Relaxed structures: Sc2Zn

In Sc2Zn, every Zn atom was replaced by Ag, Cd or In. Each began in the structure of Sc2Zn, and the atoms and the lattice relaxed within its symmetry.

Sc2Cd (I4/mmm), relaxed in PBEsol (GPAW):
{"group": "I4/mmm", "cell": {"a": 3.193, "c": 12.943}, "sites": [["Cd", "2a", 0, 0, 0], ["Sc", "4e", 0, 0, 0.3392]]}

Sc2In (I4/mmm), relaxed in r2SCAN (VASP):
{"group": "I4/mmm", "cell": {"a": 3.278, "c": 13.05}, "sites": [["In", "2a", 0, 0, 0], ["Sc", "4e", 0, 0, 0.3395]]}

Sc2In (I4/mmm), relaxed in PBEsol (GPAW):
{"group": "I4/mmm", "cell": {"a": 3.243, "c": 12.759}, "sites": [["In", "2a", 0, 0, 0], ["Sc", "4e", 0, 0, 0.3387]]}

Sc2Ag (I4/mmm), held on the lattice of Sc2Zn, relaxed in r2SCAN (VASP):
{"group": "I4/mmm", "cell": {"a": 3.295, "c": 11.559}, "sites": [["Ag", "2a", 0, 0, 0], ["Sc", "4e", 0, 0, 0.3483]]}

Sc2Ag (I4/mmm), held on the lattice of Sc2Zn, relaxed in PBEsol (GPAW):
{"group": "I4/mmm", "cell": {"a": 3.252, "c": 11.402}, "sites": [["Ag", "2a", 0, 0, 0], ["Sc", "4e", 0, 0, 0.3466]]}
